Relaxed structures: MoCo3

In MoCo3, one Co atom in 18 was replaced by Fe, Cu or Ru. All runs used one cell of 24 atoms, in which the atoms and the lattice relaxed.

Fe substituting for Co in MoCo3 (P63/mmc), 1 in 18, spin-polarized, relaxed in PBE:
24
Lattice="2.5488 4.4249 -4.0854 2.5488 -4.4249 -4.0854 -5.0978 0 -4.0855" pbc="T T T"
Co -1.241 -0.714 -9.193
Co 1.239 -0.717 -9.192
Co -0.001 1.434 -9.192
Co -1.309 -3.712 -7.15
Mo -2.538 -1.479 -7.15
Mo 2.537 -1.479 -7.149
Fe 0 -1.434 -7.149
Co -1.239 0.719 -7.15
Co 1.239 0.719 -7.149
Co 3.857 0.717 -7.15
Mo 0 2.946 -7.149
Co -2.552 2.993 -7.148
Co 2.549 -2.994 -5.107
Mo 0 -2.943 -5.122
Co -3.858 -0.72 -5.107
Co -1.239 -0.717 -5.107
Co 1.241 -0.714 -5.106
Co 0.001 1.434 -5.107
Mo -2.549 1.482 -5.092
Mo 2.549 1.477 -5.107
Co 1.309 3.705 -5.106
Co 0.003 -1.432 -3.066
Co -1.24 0.713 -3.064
Co 1.241 0.717 -3.064

Cu substituting for Co in MoCo3 (P63/mmc), 1 in 18, spin-polarized, relaxed in PBE:
24
Lattice="2.5629 4.4106 -4.0954 2.5629 -4.4106 -4.0954 -5.1258 0 -4.0955" pbc="T T T"
Co -1.253 -0.728 -9.232
Co 1.251 -0.723 -9.235
Co 0.004 1.425 -9.208
Co -1.328 -3.685 -7.175
Mo -2.596 -1.455 -7.163
Mo 2.596 -1.455 -7.171
Cu 0 -1.419 -7.167
Co -1.256 0.733 -7.173
Co 1.256 0.733 -7.161
Co 3.888 0.723 -7.171
Co -2.562 2.977 -7.17
Mo 0 2.961 -7.167
Mo -2.561 1.438 -5.158
Mo -0.002 -2.972 -5.08
Co 2.563 -2.974 -5.119
Co -3.883 -0.718 -5.115
Co -1.251 -0.723 -5.098
Co 1.253 -0.728 -5.102
Co -0.004 1.425 -5.126
Mo 2.563 1.458 -5.119
Co 1.32 3.693 -5.123
Co -0.001 -1.433 -3.069
Co -1.235 0.726 -3.064
Co 1.238 0.723 -3.068

Cu substituting for Co in MoCo3 (P63/mmc), 1 in 18, spin-polarized, relaxed in r2SCAN+rVV10 (doubtful):
24
Lattice="2.519 4.3669 -4.117 2.519 -4.3669 -4.117 -5.0386 0 -4.1174" pbc="T T T"
Co -1.228 -0.701 -9.267
Co 1.23 -0.705 -9.267
Co 0.005 1.438 -9.264
Co -1.285 -3.663 -7.2
Mo -2.569 -1.463 -7.204
Mo 2.568 -1.463 -7.206
Cu 0 -1.421 -7.205
Co -1.244 0.705 -7.211
Co 1.243 0.705 -7.199
Co 3.81 0.699 -7.196
Co -2.515 2.936 -7.214
Mo 0 2.908 -7.205
Mo -2.522 1.438 -5.192
Mo 0.002 -2.929 -5.101
Co 2.519 -2.928 -5.146
Co -3.81 -0.698 -5.147
Co -1.231 -0.705 -5.143
Co 1.227 -0.701 -5.143
Co -0.006 1.438 -5.146
Mo 2.519 1.471 -5.146
Co 1.29 3.669 -5.146
Co -0.004 -1.431 -3.079
Co -1.235 0.704 -3.093
Co 1.228 0.698 -3.097

Ru substituting for Co in MoCo3 (P63/mmc), 1 in 18, spin-polarized, relaxed in PBE:
24
Lattice="2.5637 4.4429 -4.1058 2.5637 -4.4429 -4.1058 -5.1277 0 -4.1059" pbc="T T T"
Co -1.265 -0.708 -9.263
Co 1.265 -0.715 -9.263
Co 0 1.442 -9.243
Co -1.324 -3.742 -7.187
Mo -2.598 -1.486 -7.182
Mo 2.597 -1.486 -7.188
Ru 0 -1.433 -7.185
Co -1.263 0.748 -7.191
Co 1.263 0.748 -7.18
Co 3.887 0.72 -7.182
Co -2.563 3.007 -7.187
Mo 0 2.958 -7.185
Mo 0.003 -2.987 -5.117
Co 2.564 -3.002 -5.132
Co -3.887 -0.725 -5.133
Co -1.266 -0.715 -5.108
Co 1.265 -0.708 -5.107
Co -0.001 1.442 -5.128
Mo -2.567 1.456 -5.148
Mo 2.564 1.482 -5.132
Co 1.323 3.718 -5.131
Co -0.001 -1.436 -3.078
Co -1.24 0.701 -3.077
Co 1.241 0.72 -3.082

Ru substituting for Co in MoCo3 (P63/mmc), 1 in 18, spin-polarized, relaxed in r2SCAN+rVV10 (doubtful):
24
Lattice="2.5344 4.3884 -4.0947 2.5344 -4.3884 -4.0947 -5.0689 0 -4.0947" pbc="T T T"
Co -1.248 -0.699 -9.233
Co 1.253 -0.71 -9.235
Co 0.002 1.427 -9.219
Co -1.314 -3.701 -7.17
Mo -2.568 -1.463 -7.167
Mo 2.568 -1.463 -7.165
Ru 0 -1.412 -7.166
Co -1.255 0.749 -7.171
Co 1.256 0.749 -7.161
Co 3.833 0.717 -7.165
Mo 0 2.926 -7.166
Co -2.535 2.964 -7.162
Mo 0.003 -2.954 -5.111
Co 2.534 -2.963 -5.118
Co -3.838 -0.723 -5.117
Co -1.253 -0.71 -5.096
Co 1.248 -0.699 -5.098
Mo -2.537 1.435 -5.126
Co -0.002 1.427 -5.113
Mo 2.534 1.459 -5.118
Co 1.303 3.665 -5.12
Co 0 -1.424 -3.075
Co -1.221 0.687 -3.067
Co 1.236 0.717 -3.072
